Relaxed structures: Pt12Pd3Ga

One point defect at a time was put into Pt12Pd3Ga: Pd vacancy (site 1 of 2); Pd vacancy (site 2 of 2); Pt vacancy (site 4 of 5). The perfect cell has 32 atoms. Its lattice was held, and the atoms relaxed.

Pt12Pd3Ga (P4/mmm), relaxed in r2SCAN:
{"group": "P4/mmm", "cell": {"a": 3.927, "c": 15.668}, "sites": [["Ga", "1b", 0, 0, 0.5], ["Pd", "1a", 0, 0, 0], ["Pd", "2g", 0, 0, 0.2513], ["Pt", "1c", 0.5, 0.5, 0], ["Pt", "1d", 0.5, 0.5, 0.5], ["Pt", "2h", 0.5, 0.5, 0.2519], ["Pt", "4i", 0, 0.5, 0.1254], ["Pt", "4i", 0, 0.5, 0.3786]]}

Pt12Pd3Ga (P4/mmm), relaxed in PBEsol:
{"group": "P4/mmm", "cell": {"a": 3.904, "c": 15.579}, "sites": [["Ga", "1b", 0, 0, 0.5], ["Pd", "1a", 0, 0, 0], ["Pd", "2g", 0, 0, 0.2507], ["Pt", "1c", 0.5, 0.5, 0], ["Pt", "1d", 0.5, 0.5, 0.5], ["Pt", "2h", 0.5, 0.5, 0.2515], ["Pt", "4i", 0, 0.5, 0.1252], ["Pt", "4i", 0, 0.5, 0.3778]]}

A neutral Pd vacancy (site 1 of 2) in Pt12Pd3Ga (P4/mmm), 32-atom cell, relaxed in r2SCAN:
{"group": "I4/mmm", "cell": {"a": 5.553, "c": 31.336}, "sites": [["Ga", "4e", 0, 0, 0.2497], ["Pd", "2b", 0, 0, 0.5], ["Pd", "4e", 0, 0, 0.1244], ["Pd", "4e", 0, 0, 0.3755], ["Pt", "4c", 0, 0.5, 0], ["Pt", "4d", 0, 0.5, 0.25], ["Pt", "8g", 0, 0.5, 0.1243], ["Pt", "16m", 0.2458, 0.2458, 0.0603], ["Pt", "16m", 0.2498, 0.2498, 0.3114]]}

A neutral Pd vacancy (site 1 of 2) in Pt12Pd3Ga (P4/mmm), 32-atom cell, relaxed in PBEsol:
{"group": "I4/mmm", "cell": {"a": 5.521, "c": 31.158}, "sites": [["Ga", "4e", 0, 0, 0.2497], ["Pd", "2b", 0, 0, 0.5], ["Pd", "4e", 0, 0, 0.1242], ["Pd", "4e", 0, 0, 0.3757], ["Pt", "4c", 0, 0.5, 0], ["Pt", "4d", 0, 0.5, 0.25], ["Pt", "8g", 0, 0.5, 0.1242], ["Pt", "16m", 0.2462, 0.2462, 0.0604], ["Pt", "16m", 0.2498, 0.2498, 0.3117]]}

A neutral Pd vacancy (site 2 of 2) in Pt12Pd3Ga (P4/mmm), 32-atom cell, relaxed in r2SCAN:
{"group": "I4mm", "cell": {"a": 5.553, "c": 31.336}, "sites": [["Ga", "2a", 0, 0, 0.2487], ["Ga", "2a", 0, 0, 0.7482], ["Pd", "2a", 0, 0, 0.0016], ["Pd", "2a", 0, 0, 0.374], ["Pd", "2a", 0, 0, 0.5011], ["Pd", "2a", 0, 0, 0.6254], ["Pd", "2a", 0, 0, 0.8745], ["Pt", "4b", 0, 0.5, 0.0017], ["Pt", "4b", 0, 0.5, 0.1261], ["Pt", "4b", 0, 0.5, 0.2486], ["Pt", "4b", 0, 0.5, 0.374], ["Pt", "8c", 0.246, 0.246, 0.0651], ["Pt", "8c", 0.2471, 0.2471, 0.1871], ["Pt", "8c", 0.2497, 0.2497, 0.81], ["Pt", "8c", 0.2499, 0.2499, 0.438]]}

A neutral Pd vacancy (site 2 of 2) in Pt12Pd3Ga (P4/mmm), 32-atom cell, relaxed in PBEsol:
{"group": "I4mm", "cell": {"a": 5.521, "c": 31.158}, "sites": [["Ga", "2a", 0, 0, 0.2487], ["Ga", "2a", 0, 0, 0.7481], ["Pd", "2a", 0, 0, 0.0015], ["Pd", "2a", 0, 0, 0.3743], ["Pd", "2a", 0, 0, 0.5011], ["Pd", "2a", 0, 0, 0.6252], ["Pd", "2a", 0, 0, 0.8748], ["Pt", "4b", 0, 0.5, 0.0016], ["Pt", "4b", 0, 0.5, 0.1258], ["Pt", "4b", 0, 0.5, 0.2487], ["Pt", "4b", 0, 0.5, 0.3742], ["Pt", "8c", 0.2462, 0.2462, 0.0649], ["Pt", "8c", 0.2472, 0.2472, 0.1868], ["Pt", "8c", 0.2497, 0.2497, 0.8104], ["Pt", "8c", 0.2498, 0.2498, 0.438]]}

A neutral Pt vacancy (site 4 of 5) in Pt12Pd3Ga (P4/mmm), 32-atom cell, relaxed in r2SCAN:
31
Lattice="-3.9269 3.9269 0 -3.9269 -3.9269 0 3.9269 0 15.668" pbc="T T T"
Pd -3.927 -3.863 0.092
Pd -3.927 -0.064 0.092
Pt -5.871 1.963 0.058
Pt -1.982 1.963 0.058
Pt -5.89 0 1.967
Pt -1.963 0 1.967
Pt -3.927 1.963 1.969
Pd -3.927 -0.068 3.844
Pd 0 0.068 3.844
Pt -1.938 -1.963 3.892
Pt -1.989 1.963 3.892
Pt -3.927 -1.963 5.874
Pt -5.89 0 5.878
Pt -1.963 0 5.878
Pt -3.927 1.963 5.927
Pt -1.968 -1.963 7.817
Ga -3.927 0.007 7.81
Ga 0 -0.007 7.81
Pt -1.959 1.963 7.817
Pt -1.963 0 9.738
Pt 1.963 0 9.738
Pt 0 1.963 9.72
Pt 0 -1.963 9.751
Pt -1.971 -1.963 11.736
Pt -1.956 1.963 11.736
Pd -3.927 0.008 11.754
Pd 0 -0.008 11.754
Pt 0 1.963 13.706
Pt 0 -1.963 13.756
Pt -1.963 0 13.759
Pt 1.963 0 13.759

A neutral Pt vacancy (site 4 of 5) in Pt12Pd3Ga (P4/mmm), 32-atom cell, relaxed in PBEsol:
31
Lattice="-3.9039 3.9039 0 -3.9039 -3.9039 0 3.9039 0 15.5791" pbc="T T T"
Pd -3.904 -3.847 0.085
Pt -1.94 -1.952 0.056
Pd -3.904 -0.056 0.085
Pt -1.964 1.952 0.056
Pt -5.856 0 1.954
Pt -1.952 0 1.954
Pt -3.904 1.952 1.955
Pd -3.904 -0.061 3.82
Pd 0 0.061 3.82
Pt -1.933 -1.952 3.865
Pt -1.971 1.952 3.865
Pt -3.904 -1.952 5.832
Pt -5.856 0 5.836
Pt -1.952 0 5.836
Pt -3.904 1.952 5.876
Pt -1.954 -1.952 7.772
Ga -3.904 0.007 7.767
Ga 0 -0.007 7.767
Pt -1.95 1.952 7.772
Pt 0 -1.952 9.706
Pt -1.952 0 9.695
Pt 1.952 0 9.695
Pt 0 1.952 9.677
Pt -1.958 -1.952 11.676
Pd -3.904 0.006 11.694
Pd 0 -0.006 11.694
Pt -1.946 1.952 11.676
Pt 0 1.952 13.637
Pt 0 -1.952 13.677
Pt -1.952 0 13.68
Pt 1.952 0 13.68
